Relaxed structures: La2GeI2

In La2GeI2, one Ge atom in 7 was replaced by P or As. All runs used one cell of 35 atoms, in which the atoms and the lattice relaxed.

La2GeI2 (R-3m), relaxed in r2SCAN+D3(BJ):
{"group": "R-3m", "cell": {"a": 4.475, "c": 32.583}, "sites": [["Ge", "3a", 0, 0, 0], ["I", "6c", 0, 0, 0.2187], ["La", "6c", 0, 0, 0.3848]]}

P substituting for Ge in La2GeI2 (R-3m), 1 in 7, spin-polarized, relaxed in r2SCAN+D3(BJ):
{"group": "R-3", "cell": {"a": 11.763, "c": 32.631}, "sites": [["Ge", "18f", 0.0491, 0.8095, 0.6667], ["I", "6c", 0, 0, 0.2182], ["I", "18f", 0.0448, 0.8069, 0.4481], ["I", "18f", 0.0472, 0.8108, 0.8854], ["La", "6c", 0, 0, 0.3849], ["La", "18f", 0.0476, 0.8099, 0.0508], ["La", "18f", 0.048, 0.8096, 0.2816], ["P", "3a", 0, 0, 0]]}

P substituting for Ge in La2GeI2 (R-3m), 1 in 7, spin-polarized, relaxed in rVV10:
{"group": "R-3", "cell": {"a": 11.838, "c": 32.401}, "sites": [["Ge", "18f", 0.0491, 0.2395, 0.6667], ["I", "6c", 0, 0, 0.2163], ["I", "18f", 0.0445, 0.238, 0.4501], ["I", "18f", 0.0472, 0.2366, 0.8834], ["La", "6c", 0, 0, 0.3859], ["La", "18f", 0.0474, 0.237, 0.0516], ["La", "18f", 0.0481, 0.2385, 0.2806], ["P", "3a", 0, 0, 0]]}

P substituting for Ge in La2GeI2 (R-3m), 1 in 7, spin-polarized, relaxed in r2SCAN+D3(BJ)-ATM:
{"group": "R-3", "cell": {"a": 11.776, "c": 32.765}, "sites": [["Ge", "18f", 0.0491, 0.2396, 0.6667], ["I", "6c", 0, 0, 0.2186], ["I", "18f", 0.0448, 0.2379, 0.4477], ["I", "18f", 0.0472, 0.2364, 0.8858], ["La", "6c", 0, 0, 0.3846], ["La", "18f", 0.0476, 0.2377, 0.0506], ["La", "18f", 0.048, 0.2384, 0.2818], ["P", "3a", 0, 0, 0]]}

As substituting for Ge in La2GeI2 (R-3m), 1 in 7, spin-polarized, relaxed in r2SCAN+D3(BJ):
{"group": "R-3", "cell": {"a": 11.79, "c": 32.625}, "sites": [["As", "3a", 0, 0, 0], ["Ge", "18f", 0.0486, 0.2392, 0.6667], ["I", "6c", 0, 0, 0.2184], ["I", "18f", 0.0467, 0.2378, 0.4483], ["I", "18f", 0.0473, 0.2365, 0.8855], ["La", "6c", 0, 0, 0.3847], ["La", "18f", 0.0475, 0.2381, 0.2817], ["La", "18f", 0.0482, 0.2407, 0.0513]]}

As substituting for Ge in La2GeI2 (R-3m), 1 in 7, spin-polarized, relaxed in rVV10:
{"group": "R-3", "cell": {"a": 11.868, "c": 32.39}, "sites": [["As", "3a", 0, 0, 0], ["Ge", "18f", 0.0485, 0.8095, 0.6667], ["I", "6c", 0, 0, 0.2164], ["I", "18f", 0.0468, 0.8088, 0.4503], ["I", "18f", 0.0474, 0.8107, 0.8835], ["La", "6c", 0, 0, 0.3858], ["La", "18f", 0.0474, 0.8094, 0.2807], ["La", "18f", 0.0482, 0.8078, 0.0523]]}

As substituting for Ge in La2GeI2 (R-3m), 1 in 7, spin-polarized, relaxed in r2SCAN+D3(BJ)-ATM:
{"group": "R-3", "cell": {"a": 11.802, "c": 32.759}, "sites": [["As", "3a", 0, 0, 0], ["Ge", "18f", 0.0486, 0.2393, 0.6667], ["I", "6c", 0, 0, 0.2188], ["I", "18f", 0.0467, 0.2378, 0.4479], ["I", "18f", 0.0473, 0.2365, 0.886], ["La", "6c", 0, 0, 0.3845], ["La", "18f", 0.0475, 0.2381, 0.2819], ["La", "18f", 0.0482, 0.2407, 0.0511]]}
